Relaxed structures: PtPd14Cu

One point defect at a time was put into PtPd14Cu: Pt-on-Pd antisite (site 1 of 7); Pt-on-Pd antisite (site 3 of 7); O interstitial. The perfect cell has 48 atoms. Its lattice was held, and the atoms relaxed.

PtPd14Cu (Amm2), relaxed in r2SCAN:
{"group": "Amm2", "cell": {"a": 9.038, "b": 5.518, "c": 9.482}, "sites": [["Cu", "2b", 0.5, 0, 0.1626], ["Pd", "2a", 0, 0, 0.0015], ["Pd", "2a", 0, 0, 0.5015], ["Pd", "4c", 0.2494, 0, 0.8318], ["Pd", "4c", 0.2523, 0, 0.331], ["Pd", "4d", 0, 0.2489, 0.2509], ["Pd", "4e", 0.5, 0.2498, 0.9112], ["Pd", "8f", 0.2543, 0.2483, 0.0829], ["Pt", "2b", 0.5, 0, 0.6629]]}

PtPd14Cu (Amm2), relaxed in PBEsol:
{"group": "Amm2", "cell": {"a": 8.958, "b": 5.463, "c": 9.432}, "sites": [["Cu", "2b", 0.5, 0, 0.1641], ["Pd", "2a", 0, 0, 0.4998], ["Pd", "2a", 0, 0, 0], ["Pd", "4c", 0.2495, 0, 0.8318], ["Pd", "4c", 0.2522, 0, 0.331], ["Pd", "4d", 0, 0.249, 0.2494], ["Pd", "4e", 0.5, 0.2498, 0.9131], ["Pd", "8f", 0.2538, 0.2485, 0.0828], ["Pt", "2b", 0.5, 0, 0.6645]]}

PtPd14Cu (Amm2), relaxed in r2SCAN+rVV10:
{"group": "Amm2", "cell": {"a": 8.993, "b": 5.489, "c": 9.449}, "sites": [["Cu", "2b", 0.5, 0, 0.8369], ["Pd", "2a", 0, 0, 0.4992], ["Pd", "2a", 0, 0, 0.999], ["Pd", "4c", 0.2493, 0, 0.1681], ["Pd", "4c", 0.2523, 0, 0.669], ["Pd", "4d", 0, 0.249, 0.7496], ["Pd", "4e", 0.5, 0.2497, 0.0881], ["Pd", "8f", 0.2542, 0.2483, 0.9172], ["Pt", "2b", 0.5, 0, 0.3365]]}

A neutral Pt-on-Pd antisite (site 1 of 7) in PtPd14Cu (Amm2), 48-atom cell, relaxed in r2SCAN:
{"group": "Amm2", "cell": {"a": 9.038, "b": 16.554, "c": 9.482}, "sites": [["Cu", "2b", 0.5, 0, 0.1627], ["Cu", "4e", 0.5, 0.1668, 0.6626], ["Pd", "2a", 0, 0, 0.5013], ["Pd", "4c", 0.2494, 0, 0.8318], ["Pd", "4c", 0.2526, 0, 0.3316], ["Pd", "4d", 0, 0.0828, 0.2505], ["Pd", "4d", 0, 0.0836, 0.7511], ["Pd", "4d", 0, 0.1665, 0.0011], ["Pd", "4d", 0, 0.1666, 0.5013], ["Pd", "4d", 0, 0.2497, 0.7507], ["Pd", "4e", 0.5, 0.0834, 0.4116], ["Pd", "4e", 0.5, 0.0834, 0.9113], ["Pd", "4e", 0.5, 0.2498, 0.4113], ["Pd", "8f", 0.2494, 0.1667, 0.332], ["Pd", "8f", 0.2526, 0.1669, 0.8308], ["Pd", "8f", 0.2542, 0.0827, 0.083], ["Pd", "8f", 0.2544, 0.084, 0.5829], ["Pd", "8f", 0.2544, 0.2494, 0.5828], ["Pt", "2a", 0, 0, 0.0012], ["Pt", "2b", 0.5, 0, 0.6638], ["Pt", "4e", 0.5, 0.1663, 0.1629]]}

A neutral Pt-on-Pd antisite (site 1 of 7) in PtPd14Cu (Amm2), 48-atom cell, relaxed in PBEsol:
{"group": "Amm2", "cell": {"a": 8.958, "b": 16.389, "c": 9.432}, "sites": [["Cu", "2b", 0.5, 0, 0.1642], ["Cu", "4e", 0.5, 0.1668, 0.664], ["Pd", "2a", 0, 0, 0.4998], ["Pd", "4c", 0.2495, 0, 0.8318], ["Pd", "4c", 0.2525, 0, 0.3315], ["Pd", "4d", 0, 0.0829, 0.2492], ["Pd", "4d", 0, 0.0836, 0.7496], ["Pd", "4d", 0, 0.1665, 0.9996], ["Pd", "4d", 0, 0.1667, 0.4999], ["Pd", "4d", 0, 0.2497, 0.7493], ["Pd", "4e", 0.5, 0.0834, 0.913], ["Pd", "4e", 0.5, 0.0834, 0.4133], ["Pd", "4e", 0.5, 0.2498, 0.413], ["Pd", "8f", 0.2496, 0.1667, 0.332], ["Pd", "8f", 0.2526, 0.1669, 0.8308], ["Pd", "8f", 0.2537, 0.0828, 0.0828], ["Pd", "8f", 0.2539, 0.0839, 0.5827], ["Pd", "8f", 0.2539, 0.2495, 0.5827], ["Pt", "2a", 0, 0, 0.9999], ["Pt", "2b", 0.5, 0, 0.6651], ["Pt", "4e", 0.5, 0.1664, 0.1645]]}

A neutral Pt-on-Pd antisite (site 1 of 7) in PtPd14Cu (Amm2), 48-atom cell, relaxed in r2SCAN+rVV10:
{"group": "Amm2", "cell": {"a": 8.993, "b": 16.466, "c": 9.449}, "sites": [["Cu", "2b", 0.5, 0, 0.1632], ["Cu", "4e", 0.5, 0.1668, 0.6631], ["Pd", "2a", 0, 0, 0.5008], ["Pd", "4c", 0.2494, 0, 0.8318], ["Pd", "4c", 0.2527, 0, 0.3315], ["Pd", "4d", 0, 0.0829, 0.25], ["Pd", "4d", 0, 0.0836, 0.7505], ["Pd", "4d", 0, 0.1665, 0.0006], ["Pd", "4d", 0, 0.1667, 0.5008], ["Pd", "4d", 0, 0.2497, 0.7502], ["Pd", "4e", 0.5, 0.0834, 0.4122], ["Pd", "4e", 0.5, 0.0834, 0.9119], ["Pd", "4e", 0.5, 0.2498, 0.4119], ["Pd", "8f", 0.2494, 0.1667, 0.332], ["Pd", "8f", 0.2527, 0.1669, 0.8308], ["Pd", "8f", 0.2541, 0.0828, 0.0829], ["Pd", "8f", 0.2542, 0.084, 0.5828], ["Pd", "8f", 0.2542, 0.2494, 0.5828], ["Pt", "2a", 0, 0, 0.0007], ["Pt", "2b", 0.5, 0, 0.6643], ["Pt", "4e", 0.5, 0.1663, 0.1635]]}

A neutral Pt-on-Pd antisite (site 3 of 7) in PtPd14Cu (Amm2), 48-atom cell, relaxed in r2SCAN:
48
Lattice="9.0375 0 0 0 0 9.4815 0 -8.2772 -4.7408" pbc="T T T"
Pd 6.743 -6.908 -3.956
Pd -0.001 -6.903 -2.362
Pd 9.036 -4.134 -2.363
Pd 2.253 -5.518 -1.596
Pd 6.783 -5.519 -1.594
Pd 4.517 -6.897 -0.841
Pd 4.519 -4.142 -0.839
Pd 9.034 -5.517 0.012
Pd 9.036 -2.762 0.014
Pd 0.01 0 0.009
Pd 2.293 -6.888 0.781
Pd 6.735 -6.89 0.788
Pd 2.298 -4.148 0.785
Pd 6.738 -4.148 0.786
Pd 2.3 -1.37 0.783
Pd 6.743 -1.369 0.785
Cu 4.521 -5.515 1.541
Pt 4.521 -2.761 1.549
Cu 4.525 0 1.549
Pd 0.002 -6.893 2.378
Pd 9.036 -4.143 2.378
Pd -0.001 -1.374 2.379
Pd 2.281 -5.519 3.138
Pd 6.758 -5.519 3.139
Pd 2.253 -2.76 3.145
Pd 6.783 -2.758 3.147
Pd 2.279 0 3.136
Pd 6.756 0 3.139
Pd 4.522 -6.898 3.904
Pd 4.519 -4.135 3.902
Pd 4.517 -1.38 3.9
Pd 9.031 0 4.749
Pd 9.036 -5.515 4.755
Pd 9.034 -2.76 4.753
Pd 2.3 -6.907 5.524
Pd 2.298 -4.129 5.526
Pd 6.738 -4.129 5.527
Pd 2.293 -1.389 5.522
Pd 6.735 -1.387 5.529
Pt 4.521 -5.516 6.289
Cu 4.521 -2.763 6.282
Pt 4.512 0 6.294
Pd 0.002 -1.384 7.119
Pd 2.281 -2.758 7.878
Pd 6.758 -2.759 7.88
Pt 2.26 0 7.882
Pd 6.786 0 7.888
Pd 4.522 -1.379 8.645

A neutral Pt-on-Pd antisite (site 3 of 7) in PtPd14Cu (Amm2), 48-atom cell, relaxed in PBEsol:
48
Lattice="8.9583 0 0 0 0 9.432 0 -8.1947 -4.716" pbc="T T T"
Pd 6.687 -6.838 -3.936
Pd -0.001 -6.834 -2.363
Pd 2.235 -5.463 -1.587
Pd 6.723 -5.464 -1.586
Pd 4.479 -6.828 -0.82
Pd 4.479 -4.101 -0.818
Pd 8.956 -5.462 -0.002
Pd 8.956 -2.735 -0.001
Pd 2.27 -6.82 0.777
Pd 6.683 -6.822 0.782
Pd 2.273 -4.105 0.78
Pd 6.684 -4.106 0.781
Pd 2.275 -1.357 0.779
Pd 6.687 -1.357 0.78
Cu 4.482 -5.46 1.547
Pt 4.48 -2.734 1.555
Cu 4.484 0 1.553
Pd 0.001 -6.824 2.352
Pd 8.957 -4.101 2.352
Pd -0.001 -1.361 2.353
Pd 2.26 -5.464 3.122
Pd 6.699 -5.464 3.123
Pd 2.235 -2.732 3.129
Pd 6.723 -2.731 3.13
Pd 2.259 0 3.121
Pd 6.698 0 3.123
Pd 4.481 -6.83 3.9
Pd 4.479 -4.094 3.898
Pd 4.479 -1.367 3.896
Pd 8.956 -5.46 4.715
Pd 8.956 -2.733 4.714
Pd 8.953 0 4.71
Pd 2.275 -6.837 5.495
Pd 2.273 -4.089 5.496
Pd 6.684 -4.089 5.497
Pd 2.27 -1.375 5.493
Pd 6.683 -1.373 5.498
Pt 4.48 -5.461 6.271
Cu 4.482 -2.734 6.263
Pt 4.475 0 6.272
Pd 8.957 -4.094 7.068
Pd 0.001 -1.37 7.068
Pd 2.26 -2.731 7.838
Pd 6.699 -2.731 7.839
Pt 2.239 0 7.843
Pd 6.725 0 7.847
Pd 4.481 -1.365 8.616
Pd 0.006 0 9.43

A neutral Pt-on-Pd antisite (site 3 of 7) in PtPd14Cu (Amm2), 48-atom cell, relaxed in r2SCAN+rVV10:
48
Lattice="8.9932 0 0 0 0 9.449 0 -8.2331 -4.7245" pbc="T T T"
Pd 6.711 -6.871 -3.942
Pd 0 -6.866 -2.359
Pd 8.992 -4.112 -2.36
Pd 2.242 -5.488 -1.59
Pd 6.75 -5.49 -1.588
Pd 4.495 -6.86 -0.832
Pd 4.497 -4.12 -0.83
Pd 8.99 -5.487 0.007
Pd 8.991 -2.747 0.008
Pd 0.008 0 0.005
Pd 2.281 -6.851 0.778
Pd 6.704 -6.853 0.785
Pd 2.285 -4.126 0.782
Pd 6.707 -4.126 0.783
Pd 2.287 -1.363 0.781
Pd 6.711 -1.362 0.782
Cu 4.499 -5.486 1.541
Pt 4.498 -2.746 1.549
Cu 4.502 0 1.548
Pd 0.001 -6.856 2.365
Pd 8.992 -4.121 2.365
Pd 0 -1.367 2.365
Pd 2.27 -5.489 3.127
Pd 6.724 -5.489 3.128
Pd 2.242 -2.745 3.134
Pd 6.75 -2.743 3.136
Pd 2.268 0 3.125
Pd 6.722 0 3.128
Pd 4.5 -6.861 3.897
Pd 4.497 -4.113 3.895
Pd 4.495 -1.373 3.893
Pd 8.991 -5.486 4.733
Pd 8.99 -2.746 4.732
Pd 8.987 0 4.728
Pd 2.287 -6.87 5.505
Pd 2.285 -4.107 5.507
Pd 6.707 -4.107 5.507
Pd 2.281 -1.382 5.502
Pd 6.704 -1.38 5.509
Pt 4.498 -5.487 6.273
Cu 4.499 -2.747 6.266
Pt 4.491 0 6.277
Pd 0.001 -1.377 7.089
Pd 2.27 -2.744 7.851
Pd 6.724 -2.744 7.852
Pt 2.248 0 7.856
Pd 6.753 0 7.861
Pd 4.5 -1.372 8.622

A neutral O interstitial in PtPd14Cu (Amm2), 48-atom cell, relaxed in r2SCAN:
49
Lattice="9.0375 0 0 0 0 9.4815 0 -8.2772 -4.7408" pbc="T T T"
Pd 2.291 -6.923 -3.949
Pd 0.006 -6.908 -2.357
Pd 9.035 -4.165 -2.333
Pd 6.688 -8.203 -1.645
Pd 2.244 -5.529 -1.586
Pd 6.774 -5.499 -1.598
Pd 4.497 -6.878 -0.819
Pd 4.5 -4.135 -0.845
Pd 9.022 -5.486 0.027
Pd 9.029 -2.761 -0.028
Pd 0.109 -8.175 0.073
Pd 2.308 -1.371 0.749
Pd 2.297 -6.856 0.802
Pd 6.72 -6.878 0.791
Pd 6.728 -4.161 0.768
Pd 2.281 -4.137 0.781
Pd 6.73 -1.368 0.77
Pt 4.502 -2.763 1.524
Cu 4.51 -0.003 1.529
Pt 4.485 -8.245 1.557
Cu 4.508 -5.499 1.556
Pd 0.11 -1.377 2.251
Pd 9.022 -6.857 2.4
Pd 0.003 -4.138 2.378
Pd 2.236 -8.273 3.134
Pd 2.266 -5.512 3.15
Pd 6.748 -5.528 3.135
Pd 2.292 -2.768 3.141
Pd 6.716 -2.816 3.094
Pd 2.319 -0.007 3.136
Pd 6.774 -8.263 3.166
Pd 4.5 -6.9 3.911
Pd 4.508 -4.157 3.916
Pd 4.509 -1.383 3.893
O 8.013 -1.4 3.976
Pd 9.032 -8.266 4.716
Pd 9.035 -5.554 4.771
Pd 0.127 -2.882 4.82
Pd 6.737 -6.889 5.507
Pd 2.317 -4.165 5.544
Pd 6.74 -4.127 5.527
Pd 2.338 -1.398 5.525
Pd 6.635 -1.371 5.608
Pt 4.521 -5.54 6.302
Cu 4.503 -2.783 6.292
Pd 9.036 -1.381 7.11
Pd 2.268 -2.762 7.863
Pd 6.752 -2.767 7.895
Pd 4.512 -1.376 8.621

A neutral O interstitial in PtPd14Cu (Amm2), 48-atom cell, relaxed in PBEsol:
49
Lattice="8.9583 0 0 0 0 9.432 0 -8.1947 -4.716" pbc="T T T"
Pd 2.265 -6.851 -3.93
Pt 4.481 -5.485 -3.15
Pd 0.002 -6.837 -2.36
Pd 8.955 -4.12 -2.337
Pd 6.626 -8.122 -1.635
Pd 2.225 -5.474 -1.577
Pd 6.714 -5.443 -1.589
Pd 6.694 -2.739 -1.577
Pd 4.457 -6.811 -0.8
Pd 4.462 -4.096 -0.825
Pd 8.946 -5.429 0.012
Pd 8.952 -2.734 -0.039
Pd 0.108 -8.087 0.061
Pd 2.287 -1.357 0.743
Pd 2.279 -6.787 0.798
Pd 6.671 -6.813 0.784
Pd 2.259 -4.094 0.778
Pd 6.674 -4.119 0.764
Pd 6.677 -1.356 0.768
Pt 4.462 -2.734 1.532
Cu 4.467 -0.004 1.533
Pt 4.451 -8.167 1.562
Cu 4.471 -5.446 1.56
Pd 0.102 -1.362 2.226
Pd 8.946 -6.793 2.374
Pd 0.002 -4.097 2.353
Pd 2.222 -8.191 3.118
Pd 6.714 -8.183 3.149
Pd 2.247 -5.457 3.134
Pd 6.689 -5.476 3.118
Pd 6.657 -2.795 3.081
Pd 2.266 -2.738 3.126
Pd 2.292 -0.007 3.119
Pd 4.462 -6.832 3.905
Pd 4.466 -4.113 3.91
Pd 4.47 -1.37 3.893
O 7.936 -1.371 3.939
Pd 8.954 -8.185 4.68
Pd 8.954 -5.497 4.729
Pd 0.114 -2.85 4.781
Pd 6.682 -6.821 5.478
Pd 2.293 -4.123 5.515
Pd 6.682 -4.09 5.498
Pd 2.307 -1.382 5.495
Pd 6.593 -1.364 5.579
Cu 4.464 -2.753 6.272
Pd 8.957 -1.367 7.061
Pd 2.249 -2.735 7.824
Pd 4.476 -1.364 8.592

A neutral O interstitial in PtPd14Cu (Amm2), 48-atom cell, relaxed in r2SCAN+rVV10:
49
Lattice="8.9932 0 0 0 0 9.449 0 -8.2331 -4.7245" pbc="T T T"
Pd 2.277 -6.886 -3.936
Pd 0.004 -6.872 -2.354
Pd 8.99 -4.142 -2.331
Pd 6.653 -8.159 -1.641
Pd 2.232 -5.5 -1.58
Pd 6.742 -5.469 -1.593
Pd 4.475 -6.841 -0.81
Pd 4.478 -4.114 -0.836
Pd 8.979 -5.455 0.022
Pd 8.985 -2.746 -0.032
Pd 0.11 -8.129 0.069
Pd 2.296 -1.363 0.746
Pd 2.287 -6.818 0.8
Pd 6.692 -6.844 0.786
Pd 2.268 -4.114 0.779
Pd 6.696 -4.14 0.765
Pd 6.699 -1.361 0.769
Pt 4.48 -2.747 1.525
Cu 4.486 -0.003 1.527
Pt 4.465 -8.202 1.557
Cu 4.487 -5.47 1.555
Pd 0.108 -1.369 2.238
Pd 8.979 -6.821 2.387
Pd 0.002 -4.115 2.366
Pd 2.225 -8.229 3.123
Pd 2.256 -5.482 3.139
Pd 6.714 -5.5 3.123
Pd 2.279 -2.752 3.131
Pd 6.684 -2.804 3.083
Pd 2.307 -0.007 3.125
Pd 6.741 -8.22 3.155
Pd 4.478 -6.864 3.903
Pd 4.485 -4.133 3.908
Pd 4.489 -1.376 3.887
O 7.971 -1.389 3.959
Pd 8.987 -8.223 4.695
Pd 8.99 -5.525 4.749
Pd 0.125 -2.866 4.799
Pd 6.705 -6.852 5.488
Pd 2.305 -4.143 5.525
Pd 6.708 -4.105 5.507
Pd 2.324 -1.39 5.506
Pd 6.607 -1.367 5.589
Pt 4.499 -5.511 6.286
Cu 4.481 -2.768 6.275
Pd 8.991 -1.374 7.079
Pd 2.257 -2.748 7.836
Pd 6.718 -2.752 7.868
Pd 4.49 -1.369 8.597
